Relaxed structures: Ba2TiMoO6

A uniaxial stress strained Ba2TiMoO6 along [110]. Positive strain is tensile. The atoms and the rest of the lattice relaxed, so that the only stress is the imposed one.

Ba2TiMoO6 (P4/mmm), -1.2% uniaxial strain along [110], relaxed in PBEsol (VASP):
{"group": "Cmmm", "cell": {"a": 5.574, "b": 5.659, "c": 8.083}, "sites": [["Ba", "4l", 0, 0.5, 0.2567], ["Mo", "2a", 0, 0, 0], ["O", "4e", 0.25, 0.25, 0], ["O", "4f", 0.25, 0.25, 0.5], ["O", "4k", 0, 0, 0.2519], ["Ti", "2d", 0, 0, 0.5]]}

Ba2TiMoO6 (P4/mmm), -2.4% uniaxial strain along [110], relaxed in PBEsol (VASP):
{"group": "Cmmm", "cell": {"a": 5.507, "b": 5.677, "c": 8.111}, "sites": [["Ba", "4l", 0, 0.5, 0.2569], ["Mo", "2a", 0, 0, 0], ["O", "4e", 0.25, 0.25, 0], ["O", "4f", 0.25, 0.25, 0.5], ["O", "4k", 0, 0, 0.2521], ["Ti", "2d", 0, 0, 0.5]]}

Ba2TiMoO6 (P4/mmm), -3.6% uniaxial strain along [110], relaxed in PBEsol (VASP):
{"group": "Cmmm", "cell": {"a": 5.439, "b": 5.697, "c": 8.14}, "sites": [["Ba", "4l", 0, 0.5, 0.257], ["Mo", "2a", 0, 0, 0], ["O", "4e", 0.25, 0.25, 0], ["O", "4f", 0.25, 0.25, 0.5], ["O", "4k", 0, 0, 0.2522], ["Ti", "2d", 0, 0, 0.5]]}

Ba2TiMoO6 (P4/mmm), -3.6% uniaxial strain along [110], other dimensions held, relaxed in PBEsol (VASP):
{"group": "Cmmm", "cell": {"a": 5.439, "b": 5.642, "c": 8.055}, "sites": [["Ba", "4l", 0, 0.5, 0.2568], ["Mo", "2a", 0, 0, 0], ["O", "4e", 0.25, 0.25, 0], ["O", "4f", 0.25, 0.25, 0.5], ["O", "4k", 0, 0, 0.2524], ["Ti", "2d", 0, 0, 0.5]]}
